Relaxed structures: Ta2AlC

In Ta2AlC, one Ta atom in 16 was replaced by Ag, In or Sb. All runs used one cell of 32 atoms, in which the atoms and the lattice relaxed.

Ag substituting for Ta in Ta2AlC (P63/mmc), 1 in 16, relaxed in r2SCAN:
{"group": "P3m1", "cell": {"a": 6.155, "c": 14.03}, "sites": [["Ag", "1a", 0, 0, 0.6266], ["Al", "1a", 0, 0, 0.2485], ["Al", "1c", "2/3", "1/3", 0.7474], ["Al", "3d", 0.0061, 0.503, 0.2488], ["Al", "3d", 0.1731, 0.3461, 0.7526], ["C", "1b", "1/3", "2/3", 0], ["C", "1b", "1/3", "2/3", 0.4979], ["C", "3d", 0.3339, 0.167, 0.0003], ["C", "3d", 0.3391, 0.1696, 0.4966], ["Ta", "1a", 0, 0, 0.9106], ["Ta", "1c", "2/3", "1/3", 0.0912], ["Ta", "1c", "2/3", "1/3", 0.4016], ["Ta", "3d", 0.1653, 0.3306, 0.4096], ["Ta", "3d", 0.1666, 0.3332, 0.0896], ["Ta", "3d", 0.5006, 0.0013, 0.9112], ["Ta", "3d", 0.503, 0.006, 0.5833]]}

Ag substituting for Ta in Ta2AlC (P63/mmc), 1 in 16, relaxed in PBEsol:
{"group": "P3m1", "cell": {"a": 6.136, "c": 13.951}, "sites": [["Ag", "1a", 0, 0, 0.6233], ["Al", "1a", 0, 0, 0.2484], ["Al", "1c", "2/3", "1/3", 0.7477], ["Al", "3d", 0.0047, 0.5024, 0.2488], ["Al", "3d", 0.1719, 0.3437, 0.7523], ["C", "1b", "1/3", "2/3", 0], ["C", "1b", "1/3", "2/3", 0.4978], ["C", "3d", 0.3339, 0.167, 0.0003], ["C", "3d", 0.3378, 0.1689, 0.4972], ["Ta", "1a", 0, 0, 0.9113], ["Ta", "1c", "2/3", "1/3", 0.0905], ["Ta", "1c", "2/3", "1/3", 0.4028], ["Ta", "3d", 0.1654, 0.3307, 0.4099], ["Ta", "3d", 0.1666, 0.3333, 0.0893], ["Ta", "3d", 0.5005, 0.001, 0.9114], ["Ta", "3d", 0.5025, 0.0051, 0.5836]]}

Ag substituting for Ta in Ta2AlC (P63/mmc), 1 in 16, relaxed in r2SCAN+SOC:
{"group": "P3m1", "cell": {"a": 6.153, "c": 14.023}, "sites": [["Ag", "1a", 0, 0, 0.6268], ["Al", "1a", 0, 0, 0.2486], ["Al", "1c", "2/3", "1/3", 0.7473], ["Al", "3d", 0.0058, 0.5029, 0.2489], ["Al", "3d", 0.1732, 0.3465, 0.7525], ["C", "1b", "1/3", "2/3", 0], ["C", "1b", "1/3", "2/3", 0.498], ["C", "3d", 0.3339, 0.1669, 0.0003], ["C", "3d", 0.3387, 0.1694, 0.4967], ["Ta", "1a", 0, 0, 0.9106], ["Ta", "1c", "2/3", "1/3", 0.0912], ["Ta", "1c", "2/3", "1/3", 0.4016], ["Ta", "3d", 0.1653, 0.3306, 0.4096], ["Ta", "3d", 0.1666, 0.3332, 0.0896], ["Ta", "3d", 0.5006, 0.0013, 0.9112], ["Ta", "3d", 0.5031, 0.0061, 0.5832]]}

Ag substituting for Ta in Ta2AlC (P63/mmc), 1 in 16, relaxed in HSE06:
{"group": "P3m1", "cell": {"a": 6.153, "c": 13.998}, "sites": [["Ag", "1a", 0, 0, 0.6252], ["Al", "1a", 0, 0, 0.2484], ["Al", "1c", "2/3", "1/3", 0.7475], ["Al", "3d", 0.0057, 0.5029, 0.2487], ["Al", "3d", 0.1723, 0.3446, 0.7527], ["C", "1b", "1/3", "2/3", 0.0001], ["C", "1b", "1/3", "2/3", 0.4979], ["C", "3d", 0.334, 0.167, 0.0004], ["C", "3d", 0.339, 0.1695, 0.4968], ["Ta", "1a", 0, 0, 0.9111], ["Ta", "1c", "2/3", "1/3", 0.0907], ["Ta", "1c", "2/3", "1/3", 0.4018], ["Ta", "3d", 0.1654, 0.3308, 0.41], ["Ta", "3d", 0.1666, 0.3332, 0.0893], ["Ta", "3d", 0.5006, 0.0012, 0.9117], ["Ta", "3d", 0.503, 0.006, 0.5828]]}

Ag substituting for Ta in Ta2AlC (P63/mmc), 1 in 16, relaxed in HSE12s:
{"group": "P3m1", "cell": {"a": 6.149, "c": 13.989}, "sites": [["Ag", "1a", 0, 0, 0.6251], ["Al", "1a", 0, 0, 0.2485], ["Al", "1c", "2/3", "1/3", 0.7475], ["Al", "3d", 0.0058, 0.5029, 0.2487], ["Al", "3d", 0.1725, 0.345, 0.7528], ["C", "1b", "1/3", "2/3", 0.0001], ["C", "1b", "1/3", "2/3", 0.4979], ["C", "3d", 0.334, 0.167, 0.0004], ["C", "3d", 0.3393, 0.1697, 0.4966], ["Ta", "1a", 0, 0, 0.9113], ["Ta", "1c", "2/3", "1/3", 0.0906], ["Ta", "1c", "2/3", "1/3", 0.4018], ["Ta", "3d", 0.1653, 0.3307, 0.4102], ["Ta", "3d", 0.1666, 0.3332, 0.0891], ["Ta", "3d", 0.5006, 0.0012, 0.9119], ["Ta", "3d", 0.503, 0.0061, 0.5826]]}

In substituting for Ta in Ta2AlC (P63/mmc), 1 in 16, relaxed in r2SCAN:
{"group": "P3m1", "cell": {"a": 6.162, "c": 14.051}, "sites": [["Al", "1a", 0, 0, 0.2488], ["Al", "1c", "2/3", "1/3", 0.7476], ["Al", "3d", 0.0045, 0.5023, 0.2486], ["Al", "3d", 0.1774, 0.3548, 0.7559], ["C", "1b", "1/3", "2/3", 0.0006], ["C", "1b", "1/3", "2/3", 0.4979], ["C", "3d", 0.3327, 0.1664, 0.001], ["C", "3d", 0.3366, 0.1683, 0.4952], ["In", "1a", 0, 0, 0.6162], ["Ta", "1a", 0, 0, 0.9093], ["Ta", "1c", "2/3", "1/3", 0.0911], ["Ta", "1c", "2/3", "1/3", 0.4025], ["Ta", "3d", 0.1662, 0.3323, 0.4084], ["Ta", "3d", 0.1665, 0.333, 0.0898], ["Ta", "3d", 0.5012, 0.0024, 0.9126], ["Ta", "3d", 0.5037, 0.0074, 0.5839]]}

In substituting for Ta in Ta2AlC (P63/mmc), 1 in 16, relaxed in PBEsol:
{"group": "P3m1", "cell": {"a": 6.143, "c": 13.985}, "sites": [["Al", "1a", 0, 0, 0.2487], ["Al", "1c", "2/3", "1/3", 0.7477], ["Al", "3d", 0.0035, 0.5017, 0.2485], ["Al", "3d", 0.1768, 0.3536, 0.756], ["C", "1b", "1/3", "2/3", 0.0006], ["C", "1b", "1/3", "2/3", 0.4977], ["C", "3d", 0.3327, 0.1664, 0.001], ["C", "3d", 0.3357, 0.1679, 0.4955], ["In", "1a", 0, 0, 0.6151], ["Ta", "1a", 0, 0, 0.9101], ["Ta", "1c", "2/3", "1/3", 0.0905], ["Ta", "1c", "2/3", "1/3", 0.4033], ["Ta", "3d", 0.1662, 0.3324, 0.4086], ["Ta", "3d", 0.1666, 0.3331, 0.0895], ["Ta", "3d", 0.5011, 0.0022, 0.9129], ["Ta", "3d", 0.5033, 0.0067, 0.5835]]}

In substituting for Ta in Ta2AlC (P63/mmc), 1 in 16, relaxed in r2SCAN+SOC:
{"group": "P3m1", "cell": {"a": 6.161, "c": 14.042}, "sites": [["Al", "1a", 0, 0, 0.2489], ["Al", "1c", "2/3", "1/3", 0.7475], ["Al", "3d", 0.0043, 0.5021, 0.2487], ["Al", "3d", 0.1774, 0.3548, 0.7558], ["C", "1b", "1/3", "2/3", 0.0006], ["C", "1b", "1/3", "2/3", 0.498], ["C", "3d", 0.3327, 0.1664, 0.0009], ["C", "3d", 0.3362, 0.1681, 0.4954], ["In", "1a", 0, 0, 0.6161], ["Ta", "1a", 0, 0, 0.9093], ["Ta", "1c", "2/3", "1/3", 0.0911], ["Ta", "1c", "2/3", "1/3", 0.4026], ["Ta", "3d", 0.1662, 0.3323, 0.4084], ["Ta", "3d", 0.1665, 0.333, 0.0898], ["Ta", "3d", 0.5012, 0.0023, 0.9125], ["Ta", "3d", 0.5037, 0.0074, 0.5838]]}

In substituting for Ta in Ta2AlC (P63/mmc), 1 in 16, relaxed in HSE06:
{"group": "P3m1", "cell": {"a": 6.16, "c": 14.009}, "sites": [["Al", "1a", 0, 0, 0.2488], ["Al", "1c", "2/3", "1/3", 0.7475], ["Al", "3d", 0.0045, 0.5022, 0.2486], ["Al", "3d", 0.1764, 0.3529, 0.7561], ["C", "1b", "1/3", "2/3", 0.0006], ["C", "1b", "1/3", "2/3", 0.4979], ["C", "3d", 0.333, 0.1665, 0.001], ["C", "3d", 0.3365, 0.1683, 0.4955], ["In", "1a", 0, 0, 0.6145], ["Ta", "1a", 0, 0, 0.91], ["Ta", "1c", "2/3", "1/3", 0.0907], ["Ta", "1c", "2/3", "1/3", 0.4026], ["Ta", "3d", 0.1662, 0.3325, 0.4088], ["Ta", "3d", 0.1665, 0.3329, 0.0894], ["Ta", "3d", 0.5011, 0.0023, 0.913], ["Ta", "3d", 0.5037, 0.0074, 0.5834]]}

In substituting for Ta in Ta2AlC (P63/mmc), 1 in 16, relaxed in HSE12s:
{"group": "P3m1", "cell": {"a": 6.155, "c": 13.999}, "sites": [["Al", "1a", 0, 0, 0.2488], ["Al", "1c", "2/3", "1/3", 0.7476], ["Al", "3d", 0.0043, 0.5022, 0.2486], ["Al", "3d", 0.1762, 0.3525, 0.756], ["C", "1b", "1/3", "2/3", 0.0007], ["C", "1b", "1/3", "2/3", 0.498], ["C", "3d", 0.333, 0.1665, 0.001], ["C", "3d", 0.3367, 0.1683, 0.4955], ["In", "1a", 0, 0, 0.6137], ["Ta", "1a", 0, 0, 0.9102], ["Ta", "1c", "2/3", "1/3", 0.0905], ["Ta", "1c", "2/3", "1/3", 0.4028], ["Ta", "3d", 0.1662, 0.3324, 0.409], ["Ta", "3d", 0.1664, 0.3329, 0.0893], ["Ta", "3d", 0.5011, 0.0022, 0.9132], ["Ta", "3d", 0.5036, 0.0073, 0.5834]]}

Sb substituting for Ta in Ta2AlC (P63/mmc), 1 in 16, relaxed in r2SCAN:
{"group": "P3m1", "cell": {"a": 6.175, "c": 14.133}, "sites": [["Al", "1a", 0, 0, 0.2478], ["Al", "1c", "2/3", "1/3", 0.7486], ["Al", "3d", 0.0073, 0.5037, 0.2471], ["Al", "3d", 0.1868, 0.3736, 0.7595], ["C", "1b", "1/3", "2/3", 0.0017], ["C", "1b", "1/3", "2/3", 0.4959], ["C", "3d", 0.3318, 0.1659, 0.0014], ["C", "3d", 0.3399, 0.17, 0.4921], ["Sb", "1a", 0, 0, 0.6373], ["Ta", "1a", 0, 0, 0.9091], ["Ta", "1c", "2/3", "1/3", 0.0911], ["Ta", "1c", "2/3", "1/3", 0.397], ["Ta", "3d", 0.1657, 0.3315, 0.4069], ["Ta", "3d", 0.1661, 0.3322, 0.0892], ["Ta", "3d", 0.5013, 0.0025, 0.9144], ["Ta", "3d", 0.5051, 0.0102, 0.5798]]}

Sb substituting for Ta in Ta2AlC (P63/mmc), 1 in 16, relaxed in PBEsol:
{"group": "P3m1", "cell": {"a": 6.154, "c": 14.049}, "sites": [["Al", "1a", 0, 0, 0.248], ["Al", "1c", "2/3", "1/3", 0.7482], ["Al", "3d", 0.0055, 0.5028, 0.2474], ["Al", "3d", 0.1842, 0.3685, 0.7589], ["C", "1b", "1/3", "2/3", 0.0015], ["C", "1b", "1/3", "2/3", 0.4959], ["C", "3d", 0.3318, 0.1659, 0.0013], ["C", "3d", 0.3385, 0.1693, 0.4932], ["Sb", "1a", 0, 0, 0.6302], ["Ta", "1a", 0, 0, 0.9098], ["Ta", "1c", "2/3", "1/3", 0.0904], ["Ta", "1c", "2/3", "1/3", 0.399], ["Ta", "3d", 0.1659, 0.3317, 0.4073], ["Ta", "3d", 0.1662, 0.3324, 0.089], ["Ta", "3d", 0.5011, 0.0023, 0.9144], ["Ta", "3d", 0.5041, 0.0082, 0.5806]]}

Sb substituting for Ta in Ta2AlC (P63/mmc), 1 in 16, relaxed in r2SCAN+SOC:
{"group": "P3m1", "cell": {"a": 6.174, "c": 14.123}, "sites": [["Al", "1a", 0, 0, 0.2479], ["Al", "1c", "2/3", "1/3", 0.7484], ["Al", "3d", 0.007, 0.5035, 0.2472], ["Al", "3d", 0.1868, 0.3736, 0.7595], ["C", "1b", "1/3", "2/3", 0.0016], ["C", "1b", "1/3", "2/3", 0.4959], ["C", "3d", 0.3318, 0.1659, 0.0014], ["C", "3d", 0.3395, 0.1697, 0.4922], ["Sb", "1a", 0, 0, 0.6372], ["Ta", "1a", 0, 0, 0.9092], ["Ta", "1c", "2/3", "1/3", 0.0911], ["Ta", "1c", "2/3", "1/3", 0.3971], ["Ta", "3d", 0.1658, 0.3315, 0.407], ["Ta", "3d", 0.1661, 0.3322, 0.0892], ["Ta", "3d", 0.5013, 0.0025, 0.9144], ["Ta", "3d", 0.505, 0.0101, 0.5797]]}

Sb substituting for Ta in Ta2AlC (P63/mmc), 1 in 16, relaxed in HSE06:
{"group": "P3m1", "cell": {"a": 6.172, "c": 14.093}, "sites": [["Al", "1a", 0, 0, 0.2478], ["Al", "1c", "2/3", "1/3", 0.7485], ["Al", "3d", 0.0069, 0.5034, 0.2471], ["Al", "3d", 0.1859, 0.3717, 0.7595], ["C", "1b", "1/3", "2/3", 0.0017], ["C", "1b", "1/3", "2/3", 0.4957], ["C", "3d", 0.332, 0.166, 0.0014], ["C", "3d", 0.3399, 0.17, 0.4925], ["Sb", "1a", 0, 0, 0.6352], ["Ta", "1a", 0, 0, 0.9099], ["Ta", "1c", "2/3", "1/3", 0.0906], ["Ta", "1c", "2/3", "1/3", 0.3972], ["Ta", "3d", 0.1657, 0.3315, 0.4074], ["Ta", "3d", 0.166, 0.332, 0.0888], ["Ta", "3d", 0.5011, 0.0023, 0.9148], ["Ta", "3d", 0.5049, 0.0098, 0.5795]]}

Sb substituting for Ta in Ta2AlC (P63/mmc), 1 in 16, relaxed in HSE12s:
{"group": "P3m1", "cell": {"a": 6.165, "c": 14.089}, "sites": [["Al", "1a", 0, 0, 0.2478], ["Al", "1c", "2/3", "1/3", 0.7485], ["Al", "3d", 0.0067, 0.5034, 0.2471], ["Al", "3d", 0.1858, 0.3717, 0.7595], ["C", "1b", "1/3", "2/3", 0.0017], ["C", "1b", "1/3", "2/3", 0.4957], ["C", "3d", 0.3321, 0.166, 0.0014], ["C", "3d", 0.3397, 0.1698, 0.4925], ["Sb", "1a", 0, 0, 0.6354], ["Ta", "1a", 0, 0, 0.9102], ["Ta", "1c", "2/3", "1/3", 0.0904], ["Ta", "1c", "2/3", "1/3", 0.3973], ["Ta", "3d", 0.1657, 0.3314, 0.4075], ["Ta", "3d", 0.166, 0.332, 0.0887], ["Ta", "3d", 0.5011, 0.0022, 0.915], ["Ta", "3d", 0.5048, 0.0097, 0.5793]]}
